Relaxed structures: Mg4Zn4S7Se

One point defect at a time was put into Mg4Zn4S7Se: S vacancy (site 2 of 7); S vacancy (site 6 of 7); S vacancy (site 7 of 7). The perfect cell has 32 atoms. Its lattice was held, and the atoms relaxed.

Mg4Zn4S7Se (Pm), relaxed in HSE06:
{"group": "Pm", "cell": {"a": 6.839, "b": 3.944, "c": 12.883, "beta": 90.04}, "sites": [["Mg", "1a", 0.3314, 0, 0.7469], ["Mg", "1a", 0.6679, 0, 0.2527], ["Mg", "1b", 0.4979, 0.5, 0.9998], ["Mg", "1b", 0.8352, 0.5, 0.7512], ["S", "1a", 0.0061, 0, 0.1848], ["S", "1a", 0.325, 0, 0.9369], ["S", "1a", 0.6659, 0, 0.4432], ["S", "1a", 0.9979, 0, 0.6841], ["S", "1b", 0.4956, 0.5, 0.189], ["S", "1b", 0.5021, 0.5, 0.6849], ["S", "1b", 0.8407, 0.5, 0.9421], ["Se", "1b", 0.1667, 0.5, 0.4358], ["Zn", "1a", 0.0016, 0, 0.0012], ["Zn", "1a", 0.9916, 0, 0.502], ["Zn", "1b", 0.1672, 0.5, 0.2434], ["Zn", "1b", 0.5075, 0.5, 0.5021]]}

Mg4Zn4S7Se (Pm), relaxed in PBEsol:
{"group": "Pm", "cell": {"a": 6.79, "b": 3.911, "c": 12.802, "beta": 90.08}, "sites": [["Mg", "1a", 0.3308, 0, 0.7461], ["Mg", "1a", 0.669, 0, 0.2534], ["Mg", "1b", 0.4974, 0.5, 0.0001], ["Mg", "1b", 0.8358, 0.5, 0.7516], ["S", "1a", 0.0087, 0, 0.1848], ["S", "1a", 0.3218, 0, 0.9367], ["S", "1a", 0.6656, 0, 0.4445], ["S", "1a", 0.9975, 0, 0.682], ["S", "1b", 0.4936, 0.5, 0.1898], ["S", "1b", 0.5027, 0.5, 0.6833], ["S", "1b", 0.8429, 0.5, 0.9436], ["Se", "1b", 0.1667, 0.5, 0.4354], ["Zn", "1a", 0.0017, 0, 0.0023], ["Zn", "1a", 0.9913, 0, 0.5012], ["Zn", "1b", 0.1671, 0.5, 0.2436], ["Zn", "1b", 0.5074, 0.5, 0.5017]]}

A neutral S vacancy (site 2 of 7) in Mg4Zn4S7Se (Pm), 32-atom cell, relaxed in HSE06:
31
Lattice="0 -7.8888 0 6.8389 -3.9444 0.0021 0.004 3.9444 12.8833" pbc="T T T"
Mg 3.392 -9.827 0.045
Zn 6.801 -7.889 0.003
Mg 3.392 -5.95 0.045
Zn 6.796 -3.944 0.034
S 6.743 -7.889 2.364
S 6.732 -3.944 2.4
S 3.355 -5.982 2.507
S 3.355 -1.906 2.507
Zn 5.625 -9.849 3.143
Zn 5.625 -5.929 3.143
Mg 2.223 -3.944 3.222
Mg 2.127 -7.889 3.546
Se 5.733 -5.862 5.61
Se 5.733 -2.026 5.61
S 2.214 -3.944 5.694
Zn 0.69 0 6.227
Zn 6.791 -7.889 6.476
Zn 3.463 -5.76 6.486
Zn 3.463 -2.129 6.486
S 0.111 0 8.662
S 3.426 -5.918 8.802
S 0.01 -3.944 8.823
S 3.426 -1.971 8.802
Mg 4.675 -3.944 9.556
Mg 1.13 -1.957 9.657
Mg 4.581 0 9.661
Mg 1.13 1.957 9.657
S 4.601 -3.944 12.027
S 1.066 -1.977 12.124
S 4.561 0 12.119
S 1.066 1.977 12.124

A neutral S vacancy (site 2 of 7) in Mg4Zn4S7Se (Pm), 32-atom cell, relaxed in PBEsol:
31
Lattice="0 -7.8217 0 6.7899 -3.9108 0.0047 0.0088 3.9108 12.8023" pbc="T T T"
Zn 6.75 -7.822 0.015
Mg 3.372 -9.735 0.061
Mg 3.372 -5.908 0.061
Zn 6.75 -3.911 0.056
S 6.678 -7.822 2.348
S 6.686 -3.911 2.395
S 3.343 -5.949 2.515
S 3.343 -1.873 2.515
Zn 5.59 -9.77 3.121
Zn 5.59 -5.873 3.121
Mg 2.207 -3.911 3.198
Mg 2.109 -7.822 3.612
Se 5.701 -5.805 5.569
Se 5.701 -2.017 5.569
S 2.194 -3.911 5.664
Zn 0.657 0 6.194
Zn 6.746 -7.822 6.425
Zn 3.428 -5.724 6.424
Zn 3.428 -2.098 6.424
S 0.123 0 8.566
S 3.401 -5.874 8.718
S 0.015 -3.911 8.74
S 3.401 -1.948 8.718
Mg 4.648 -3.911 9.465
Mg 1.126 -1.941 9.601
Mg 4.555 0 9.604
Mg 1.126 1.941 9.601
S 4.593 -3.911 11.934
S 1.05 -1.961 12.066
S 4.55 0 12.059
S 1.05 1.961 12.066

A neutral S vacancy (site 2 of 7) in Mg4Zn4S7Se (Pm), 32-atom cell, relaxed in r2SCAN:
31
Lattice="0 -7.8585 0 6.8154 -3.9293 0.0033 0.0062 3.9293 12.8504" pbc="T T T"
Zn 6.774 -7.859 0.011
Zn 6.768 -3.929 0.042
Mg 3.378 -9.787 0.053
Mg 3.378 -5.93 0.053
S 6.707 -7.858 2.358
S 6.696 -3.929 2.393
S 3.341 -5.965 2.511
S 3.341 -1.893 2.511
Zn 5.599 -9.811 3.137
Zn 5.599 -5.906 3.137
Mg 2.209 -3.929 3.217
Mg 2.105 -7.858 3.563
Se 5.717 -5.838 5.592
Se 5.717 -2.02 5.592
S 2.204 -3.929 5.687
Zn 0.728 0 6.199
Zn 6.763 -7.858 6.457
Zn 3.462 -5.723 6.471
Zn 3.462 -2.135 6.471
S 0.122 0 8.615
S 3.419 -5.894 8.77
S 0.013 -3.929 8.787
S 3.419 -1.964 8.77
Mg 4.673 -3.929 9.523
Mg 1.129 -1.949 9.63
Mg 4.57 0 9.636
Mg 1.129 1.949 9.63
S 4.594 -3.929 11.993
S 1.054 -1.97 12.099
S 4.55 0 12.093
S 1.054 1.97 12.099

A neutral S vacancy (site 6 of 7) in Mg4Zn4S7Se (Pm), 32-atom cell, relaxed in HSE06:
31
Lattice="0 -7.8888 0 6.8389 -3.9444 0.0021 0.004 3.9444 12.8833" pbc="T T T"
Mg 3.421 -1.972 0.025
S 6.803 -7.878 2.372
S 3.454 -5.917 2.394
S 6.803 -3.955 2.372
S 3.435 -1.972 2.466
Zn 5.702 -9.861 3.135
Zn 5.676 -5.917 3.175
Mg 2.284 -7.861 3.308
Mg 2.284 -3.972 3.308
Se 5.713 -1.972 5.615
Se 5.643 -5.917 5.68
S 2.333 -4.002 5.789
S 2.333 0.058 5.789
Zn 0.083 -3.922 6.434
Zn 3.355 -1.972 6.445
Zn 0.083 -0.022 6.434
Zn 3.39 -5.917 6.984
S 0.012 -3.941 8.8
S 3.415 -1.972 8.82
S 0.012 -0.003 8.8
Mg 4.517 -4.048 9.507
Mg 4.517 0.103 9.507
Mg 1.195 1.972 9.585
Mg 1.132 -1.972 9.666
S 4.602 -3.978 11.987
S 4.602 0.034 11.987
S 1.091 -1.972 12.122
S 1.106 1.972 12.063
Mg 3.452 -1.972 12.822
Zn 6.822 -3.941 12.869
Zn 6.822 -0.003 12.869

A neutral S vacancy (site 6 of 7) in Mg4Zn4S7Se (Pm), 32-atom cell, relaxed in PBEsol:
31
Lattice="0 -7.8217 0 6.7899 -3.9108 0.0047 0.0088 3.9108 12.8023" pbc="T T T"
Mg 3.395 -1.955 0.039
S 6.735 -7.81 2.357
S 3.442 -5.866 2.381
S 6.735 -3.923 2.357
S 3.419 -1.955 2.474
Zn 5.662 -9.777 3.118
Zn 5.633 -5.866 3.157
Mg 2.258 -7.789 3.304
Mg 2.258 -3.944 3.304
Se 5.609 -5.866 5.644
Se 5.681 -1.955 5.578
S 2.333 -3.977 5.783
S 2.333 0.067 5.783
Zn 0.094 -3.889 6.392
Zn 3.341 -1.955 6.413
Zn 0.094 -0.021 6.392
Zn 3.379 -5.866 6.951
S 0.013 -3.909 8.723
S 0.013 -0.002 8.723
S 3.398 -1.955 8.754
Mg 4.469 -4.052 9.413
Mg 4.469 0.141 9.413
Mg 1.206 1.955 9.519
Mg 1.125 -1.955 9.612
S 4.59 -3.952 11.896
S 4.59 0.041 11.896
S 1.083 1.955 12.002
S 1.073 -1.955 12.067
Mg 3.442 -1.955 12.731
Zn 6.769 -3.907 12.796
Zn 6.769 -0.004 12.796

A neutral S vacancy (site 6 of 7) in Mg4Zn4S7Se (Pm), 32-atom cell, relaxed in r2SCAN:
31
Lattice="0 -7.8585 0 6.8154 -3.9293 0.0033 0.0062 3.9293 12.8504" pbc="T T T"
Mg 3.409 -1.965 0.033
S 6.772 -7.847 2.366
S 3.45 -5.894 2.388
S 6.772 -3.941 2.366
S 3.429 -1.965 2.47
Zn 5.683 -9.823 3.13
Zn 5.656 -5.894 3.173
Mg 2.275 -7.827 3.31
Mg 2.275 -3.96 3.31
Se 5.698 -1.965 5.599
Se 5.623 -5.894 5.666
S 2.335 -3.995 5.788
S 2.335 0.065 5.788
Zn 0.09 -3.903 6.406
Zn 3.343 -1.965 6.421
Zn 0.09 -0.026 6.406
Zn 3.383 -5.894 7.028
S 0.015 -3.924 8.761
S 3.403 -1.965 8.785
S 0.015 -0.006 8.761
Mg 4.502 -4.036 9.463
Mg 4.502 0.107 9.463
Mg 1.128 -1.965 9.644
Mg 1.182 1.965 9.555
S 4.594 -3.966 11.946
S 4.594 0.037 11.946
S 1.095 1.965 12.037
S 1.081 -1.965 12.099
Zn 6.795 -3.926 12.843
Mg 3.446 -1.965 12.788
Zn 6.795 -0.003 12.843

A neutral S vacancy (site 7 of 7) in Mg4Zn4S7Se (Pm), 32-atom cell, relaxed in HSE06:
31
Lattice="0 -7.8888 0 6.8389 -3.9444 0.0021 0.004 3.9444 12.8833" pbc="T T T"
Zn 0.044 -7.871 0.039
Zn 0.044 -3.962 0.039
Mg 3.568 -5.917 0.25
S 6.785 -7.863 2.391
S 6.785 -3.971 2.391
S 3.466 -1.972 2.418
Zn 5.216 -5.917 2.956
Zn 5.742 -9.861 3.107
Mg 2.272 -7.893 3.241
Mg 2.272 -3.94 3.241
Se 5.637 -5.917 5.512
Se 5.695 -1.972 5.599
S 2.273 -3.957 5.688
S 2.273 0.013 5.688
Zn 0.02 -3.915 6.434
Zn 3.366 -1.972 6.444
Zn 0.02 -0.029 6.434
Zn 3.38 -5.917 6.496
S 3.417 -5.917 8.849
S 0.026 -3.919 8.802
S 3.424 -1.972 8.804
S 0.026 -0.026 8.802
Mg 4.588 -3.933 9.645
Mg 4.588 -0.012 9.645
Mg 1.171 -1.972 9.727
Mg 1.119 1.972 9.658
S 4.661 -3.927 12.111
S 4.661 -0.017 12.111
S 1.116 1.972 12.123
S 1.228 -1.972 12.218
Mg 3.462 -5.917 12.851

A neutral S vacancy (site 7 of 7) in Mg4Zn4S7Se (Pm), 32-atom cell, relaxed in PBEsol:
31
Lattice="0 -7.8217 0 6.7899 -3.9108 0.0047 0.0088 3.9108 12.8023" pbc="T T T"
Zn 0.042 -7.802 0.051
Zn 0.042 -3.931 0.051
Mg 3.56 -5.866 0.315
S 6.717 -7.789 2.384
S 6.717 -3.944 2.384
S 3.448 -1.955 2.412
Zn 5.225 -5.866 2.954
Zn 5.693 -9.777 3.084
Mg 2.28 -7.781 3.212
Mg 2.28 -3.951 3.212
Se 5.59 -5.866 5.474
Se 5.651 -1.955 5.554
S 2.256 -3.927 5.661
S 2.256 0.016 5.661
Zn 0.022 -3.884 6.378
Zn 3.337 -1.955 6.388
Zn 0.022 -0.027 6.378
Zn 3.348 -5.866 6.459
S 0.026 -3.88 8.715
S 3.391 -1.955 8.719
S 0.026 -0.031 8.715
S 3.388 -5.866 8.781
Mg 4.557 -3.894 9.58
Mg 4.557 -0.017 9.58
Mg 1.101 1.955 9.597
Mg 1.161 -1.955 9.681
S 4.649 -3.884 12.04
S 4.649 -0.027 12.04
S 1.095 1.955 12.063
S 1.224 -1.955 12.174
Mg 3.445 -5.866 12.771

A neutral S vacancy (site 7 of 7) in Mg4Zn4S7Se (Pm), 32-atom cell, relaxed in r2SCAN:
31
Lattice="0 -7.8585 0 6.8154 -3.9293 0.0033 0.0062 3.9293 12.8504" pbc="T T T"
Zn 0.051 -7.839 0.051
Zn 0.051 -3.949 0.051
Mg 3.582 -5.894 0.261
S 6.752 -7.829 2.389
S 6.752 -3.959 2.389
S 3.464 -1.965 2.416
Zn 5.139 -5.894 2.935
Zn 5.729 -9.823 3.099
Mg 2.26 -7.869 3.243
Mg 2.26 -3.919 3.243
Se 5.612 -5.894 5.488
Se 5.675 -1.965 5.583
S 2.264 -3.942 5.685
S 2.264 0.013 5.685
Zn 0.016 -3.896 6.411
Zn 3.356 -1.965 6.427
Zn 0.016 -0.033 6.411
Zn 3.371 -5.894 6.482
S 3.405 -5.894 8.818
S 0.029 -3.901 8.764
S 3.414 -1.965 8.771
S 0.029 -0.029 8.764
Mg 4.577 -3.918 9.616
Mg 4.577 -0.011 9.616
Mg 1.113 1.965 9.631
Mg 1.17 -1.965 9.707
S 4.665 -3.914 12.078
S 4.665 -0.015 12.078
S 1.111 1.965 12.099
S 1.237 -1.965 12.201
Mg 3.457 -5.894 12.819
